Relaxed structures: In4GaAlSb6

In In4GaAlSb6, one In atom in 8 (site 2 of 4) was replaced by Mg, Cd or Pb. All runs used one cell of 24 atoms, in which the atoms and the lattice relaxed.

In4GaAlSb6 (Pmm2), relaxed in r2SCAN+rVV10:
{"group": "Pmm2", "cell": {"a": 5.567, "b": 5.839, "c": 9.502}, "sites": [["Al", "1d", 0.5, 0.5, 0.5591], ["Ga", "1a", 0, 0, 0.0554], ["In", "1a", 0, 0, 0.3804], ["In", "1a", 0, 0, 0.7346], ["In", "1d", 0.5, 0.5, 0.2345], ["In", "1d", 0.5, 0.5, 0.885], ["Sb", "1b", 0, 0.5, 0.1046], ["Sb", "1b", 0, 0.5, 0.4494], ["Sb", "1b", 0, 0.5, 0.7714], ["Sb", "1c", 0.5, 0, 0.272], ["Sb", "1c", 0.5, 0, 0.6052], ["Sb", "1c", 0.5, 0, 0.9486]]}

Mg substituting for In (site 2 of 4) in In4GaAlSb6 (Pmm2), 1 in 8, relaxed in r2SCAN:
24
Lattice="-5.4713 5.8814 0 -5.4713 -5.8814 0 5.4713 0 9.6643" pbc="T T T"
Ga -5.471 0 0.576
Ga 0 0 0.727
Sb -5.471 -2.923 0.937
Sb -5.471 2.923 0.937
In -2.736 -2.941 2.353
In -2.736 2.941 2.353
Sb -8.349 0 2.544
Sb -2.594 0 2.544
In -5.471 0 3.607
Mg 0 0 3.922
Sb -5.471 -2.942 4.283
Sb -5.471 2.942 4.283
Al -2.736 -2.941 5.471
Al -2.736 2.941 5.471
Sb -2.692 0 5.738
Sb 2.692 0 5.738
In -5.471 0 7.192
In 0 0 7.161
Sb 0 -2.952 7.325
Sb 0 2.952 7.325
In -2.736 -2.941 8.637
In -2.736 2.941 8.637
Sb -2.692 0 9.106
Sb 2.692 0 9.106

Mg substituting for In (site 2 of 4) in In4GaAlSb6 (Pmm2), 1 in 8, relaxed in PBEsol:
24
Lattice="-5.4088 5.8621 0 -5.4088 -5.8621 0 5.4088 0 9.5158" pbc="T T T"
Ga -5.409 0 0.669
Ga 0 0 0.754
Sb -5.409 -2.924 0.872
Sb -5.409 2.924 0.872
In -2.704 -2.931 2.368
Sb -8.23 0 2.436
Sb -2.588 0 2.436
In -2.704 2.931 2.368
In -5.409 0 3.703
Mg 0 0 3.878
Sb -5.409 -2.957 4.135
Sb -5.409 2.957 4.135
Al -2.704 -2.931 5.453
Al -2.704 2.931 5.453
Sb -2.681 0 5.604
Sb 2.681 0 5.604
In -5.409 0 7.139
In 0 0 7.089
Sb 0 -2.939 7.157
Sb 0 2.939 7.157
In -2.704 -2.931 8.567
In -2.704 2.931 8.567
Sb -2.664 0 8.887
Sb 2.664 0 8.887

Mg substituting for In (site 2 of 4) in In4GaAlSb6 (Pmm2), 1 in 8, relaxed in r2SCAN+rVV10:
24
Lattice="-5.4234 5.8655 0 -5.4234 -5.8655 0 5.4234 0 9.6068" pbc="T T T"
Ga -5.423 0 0.618
Ga 0 0 0.736
Sb -5.423 -2.92 0.903
Sb -5.423 2.92 0.903
In -2.712 -2.933 2.368
In -2.712 2.933 2.368
Sb -8.272 0 2.49
Sb -2.574 0 2.49
In -5.423 0 3.646
Mg 0 0 3.908
Sb -5.423 -2.943 4.219
Sb -5.423 2.943 4.219
Al -2.712 -2.933 5.48
Al -2.712 2.933 5.48
Sb -2.685 0 5.677
Sb 2.685 0 5.677
In 0 0 7.126
Sb 0 -2.942 7.249
In -5.423 0 7.191
Sb 0 2.942 7.249
In -2.712 -2.933 8.627
In -2.712 2.933 8.627
Sb -2.659 0 9.014
Sb 2.659 0 9.014

Mg substituting for In (site 2 of 4) in In4GaAlSb6 (Pmm2), 1 in 8, relaxed in HSE06:
24
Lattice="-5.4696 5.853 0 -5.4696 -5.853 0 5.4696 0 9.6271" pbc="T T T"
Ga -5.47 0 0.567
Ga 0 0 0.683
Sb -5.47 -2.911 0.96
Sb -5.47 2.911 0.96
In -2.735 -2.927 2.307
In -2.735 2.927 2.307
Sb -8.313 0 2.567
Sb -2.626 0 2.567
In -5.47 0 3.633
Mg 0 0 3.859
Sb -5.47 -2.938 4.293
Sb -5.47 2.938 4.293
Al -2.735 -2.927 5.42
Al -2.735 2.927 5.42
Sb -2.692 0 5.739
Sb 2.692 0 5.739
In -5.47 0 7.104
In 0 0 7.106
Sb 0 -2.937 7.333
Sb 0 2.937 7.333
In -2.735 -2.927 8.574
In -2.735 2.927 8.574
Sb -2.705 0 9.095
Sb 2.705 0 9.095

Cd substituting for In (site 2 of 4) in In4GaAlSb6 (Pmm2), 1 in 8, relaxed in r2SCAN:
24
Lattice="-5.5586 5.8517 0 -5.5586 -5.8517 0 5.5586 0 9.6049" pbc="T T T"
Ga -5.559 0 0.511
Ga 0 0 0.569
Sb -5.559 -2.923 1.004
Sb -5.559 2.923 1.004
In -2.779 -2.926 2.278
In -2.779 2.926 2.278
Sb -8.379 0 2.612
Sb -2.738 0 2.612
In -5.559 0 3.621
Cd 0 0 3.688
Sb -5.559 -2.938 4.317
Sb -5.559 2.938 4.317
Al -2.779 -2.926 5.367
Al -2.779 2.926 5.367
Sb -2.768 0 5.799
Sb 2.768 0 5.799
In 0 0 7.032
In -5.559 0 7.054
Sb 0 -2.929 7.387
Sb 0 2.929 7.387
In -2.779 -2.926 8.512
In -2.779 2.926 8.512
Sb -2.776 0 9.118
Sb 2.776 0 9.118

Cd substituting for In (site 2 of 4) in In4GaAlSb6 (Pmm2), 1 in 8, relaxed in PBEsol:
24
Lattice="-5.4607 5.8398 0 -5.4607 -5.8398 0 5.4607 0 9.491" pbc="T T T"
Ga -5.461 0 0.592
Ga 0 0 0.671
Sb -5.461 -2.914 0.923
Sb -5.461 2.914 0.923
In -2.73 -2.92 2.307
In -2.73 2.92 2.307
Sb -8.249 0 2.499
Sb -2.672 0 2.499
In -5.461 0 3.672
Cd 0 0 3.751
Sb -5.461 -2.949 4.177
Sb -5.461 2.949 4.177
Al -2.73 -2.92 5.384
Al -2.73 2.92 5.384
Sb -2.725 0 5.666
Sb 2.725 0 5.666
In -5.461 0 7.036
In 0 0 6.997
Sb 0 -2.923 7.217
Sb 0 2.923 7.217
In -2.73 -2.92 8.487
In -2.73 2.92 8.487
Sb -2.725 0 8.927
Sb 2.725 0 8.927

Cd substituting for In (site 2 of 4) in In4GaAlSb6 (Pmm2), 1 in 8, relaxed in r2SCAN+rVV10:
24
Lattice="-5.5162 5.8347 0 -5.5162 -5.8347 0 5.5162 0 9.5397" pbc="T T T"
Ga -5.516 0 0.529
Ga 0 0 0.597
Sb -5.516 -2.914 0.976
Sb -5.516 2.914 0.976
In -2.758 -2.917 2.278
In -2.758 2.917 2.278
Sb -8.318 0 2.568
Sb -2.715 0 2.568
In -5.516 0 3.621
Cd 0 0 3.693
Sb -5.516 -2.933 4.26
Sb -5.516 2.933 4.26
Al -2.758 -2.917 5.358
Al -2.758 2.917 5.358
Sb -2.747 0 5.742
Sb 2.747 0 5.742
In -5.516 0 7.027
In 0 0 7.003
Sb 0 -2.921 7.312
Sb 0 2.921 7.312
In -2.758 -2.917 8.481
In -2.758 2.917 8.481
Sb -2.759 0 9.029
Sb 2.759 0 9.029

Cd substituting for In (site 2 of 4) in In4GaAlSb6 (Pmm2), 1 in 8, relaxed in HSE06:
24
Lattice="-5.5388 5.8326 0 -5.5388 -5.8326 0 5.5388 0 9.5796" pbc="T T T"
Ga -5.539 0 0.516
Ga 0 0 0.584
Sb -5.539 -2.909 1.003
Sb -5.539 2.909 1.003
In -2.769 -2.916 2.252
In -2.769 2.916 2.252
Sb -8.338 0 2.609
Sb -2.74 0 2.609
In -5.539 0 3.648
Cd 0 0 3.684
Sb -5.539 -2.931 4.311
Sb -5.539 2.931 4.311
Al -2.769 -2.916 5.345
Al -2.769 2.916 5.345
Sb -2.759 0 5.783
Sb 2.759 0 5.783
In -5.539 0 7.027
In 0 0 6.996
Sb 0 -2.918 7.373
Sb 0 2.918 7.373
In -2.769 -2.916 8.48
In -2.769 2.916 8.48
Sb -2.773 0 9.094
Sb 2.773 0 9.094

Pb substituting for In (site 2 of 4) in In4GaAlSb6 (Pmm2), 1 in 8, relaxed in r2SCAN:
24
Lattice="-5.5747 5.9323 0 -5.5747 -5.9323 0 5.5747 0 9.5994" pbc="T T T"
Ga 0 0 0.517
Ga -5.575 0 0.641
Sb -5.575 -2.999 0.972
Sb -5.575 2.999 0.972
In -2.787 -2.966 2.299
In -2.787 2.966 2.299
Sb -8.149 0 2.471
Sb -3 0 2.471
Pb 0 0 3.562
In -5.575 0 3.923
Sb -5.575 -2.913 4.314
Sb -5.575 2.913 4.314
Al -2.787 -2.966 5.392
Al -2.787 2.966 5.392
Sb -2.727 0 5.769
Sb 2.727 0 5.769
In -5.575 0 7.078
In 0 0 7.185
Sb 0 -2.955 7.366
Sb 0 2.955 7.366
In -2.787 -2.966 8.532
In -2.787 2.966 8.532
Sb -2.876 0 9.03
Sb 2.876 0 9.03

Pb substituting for In (site 2 of 4) in In4GaAlSb6 (Pmm2), 1 in 8, relaxed in PBEsol:
24
Lattice="-5.4749 5.9247 0 -5.4749 -5.9247 0 5.4749 0 9.4792" pbc="T T T"
Ga 0 0 0.617
Ga -5.475 0 0.714
Sb -5.475 -2.977 0.869
Sb -5.475 2.977 0.869
In -2.737 -2.962 2.357
Sb -8.027 0 2.366
Sb -2.922 0 2.366
In -2.737 2.962 2.357
Pb 0 0 3.649
In -5.475 0 3.932
Sb -5.475 -2.9 4.132
Sb -5.475 2.9 4.132
Al -2.737 -2.962 5.438
Al -2.737 2.962 5.438
Sb -2.691 0 5.618
Sb 2.691 0 5.618
In -5.475 0 7.063
Sb 0 -2.95 7.159
In 0 0 7.176
Sb 0 2.95 7.159
In -2.737 -2.962 8.536
In -2.737 2.962 8.536
Sb -2.813 0 8.824
Sb 2.813 0 8.824

Pb substituting for In (site 2 of 4) in In4GaAlSb6 (Pmm2), 1 in 8, relaxed in r2SCAN+rVV10:
24
Lattice="-5.5273 5.9149 0 -5.5273 -5.9149 0 5.5273 0 9.5393" pbc="T T T"
Ga 0 0 0.551
Ga -5.527 0 0.662
Sb -5.527 -2.982 0.935
Sb -5.527 2.982 0.935
In -2.764 -2.957 2.304
In -2.764 2.957 2.304
Sb -8.082 0 2.435
Sb -2.972 0 2.435
Pb 0 0 3.578
In -5.527 0 3.925
Sb -5.527 -2.9 4.244
Sb -5.527 2.9 4.244
Al -2.764 -2.957 5.388
Al -2.764 2.957 5.388
Sb -2.704 0 5.711
Sb 2.704 0 5.711
In -5.527 0 7.064
In 0 0 7.171
Sb 0 -2.944 7.283
Sb 0 2.944 7.283
In -2.764 -2.957 8.514
In -2.764 2.957 8.514
Sb -2.849 0 8.947
Sb 2.849 0 8.947

Pb substituting for In (site 2 of 4) in In4GaAlSb6 (Pmm2), 1 in 8, relaxed in HSE06:
24
Lattice="-5.6163 5.8901 0 -5.6163 -5.8901 0 5.6163 0 9.5147" pbc="T T T"
Ga -5.616 0 0.549
Ga 0 0 0.452
Sb -5.616 -2.978 1.017
Sb -5.616 2.978 1.017
In -2.808 -2.945 2.226
In -2.808 2.945 2.226
Sb -8.286 0 2.556
Sb -2.947 0 2.556
Pb 0 0 3.556
In -5.616 0 3.723
Sb -5.616 -2.874 4.314
Sb -5.616 2.874 4.314
Al -2.808 -2.945 5.299
Al -2.808 2.945 5.299
Sb -2.787 0 5.762
Sb 2.787 0 5.762
In -5.616 0 6.952
In 0 0 6.975
Sb 0 -2.936 7.369
Sb 0 2.936 7.369
In -2.808 -2.945 8.425
In -2.808 2.945 8.425
Sb -2.821 0 9.016
Sb 2.821 0 9.016
